Crystal record: RuRh4Al5 (P4/m)

RuRh4Al5 was derived from IrRh4Al5 (P4/m; itself made from RhAl by substitution) by replacing Ir by Ru.

How was it computed?
PBEsol: plane-wave DFT (VASP), gave the structure
PET-OMat-S: machine-learned potential, relaxed for itself

Computing times, on virtual CPUs of a shared server
Method | k-points | One run
PBEsol (VASP) | 5×5×11 | 2.1 min on 1 CPU
r2SCAN (VASP) | 5×5×11 | 4.2 min on 2 CPUs
PET-OMat-S | n/a | under 1 s on 1 CPU
One run is the wall time to compute the 10-atom cell from scratch, at fixed geometry with those k-points, plus any analysis of its bands, orbitals and charges, which differs between methods.

The density of states is a broadened average over interpolated bands, and can be 20% or more from the value at the Fermi level itself.

Where are the atoms?
Tetragonal, P4/m (No. 83), with a = 6.632 Å, c = 2.979 Å
Al 4j (0.295, 0.099, 0), 1c (1/2, 1/2, 0)
Rh 4k (0.200, 0.405, 1/2)
Ru 1b (0, 0, 1/2)

What does the calculation predict?
Property | PBEsol | PET-OMat-S
Formation energy (eV/atom) | −1.040 | −1.033
Volume per atom (Å³) | 13.10 | 13.47
Bulk modulus (GPa) | n/a | 193
Density of states at E_F (states/eV per atom) | 0.16 | n/a

It has no band gap in PBEsol.

What is known of its stability?
At 0 K, PET-OMat-S finds no imaginary vibration in a supercell of 20 atoms.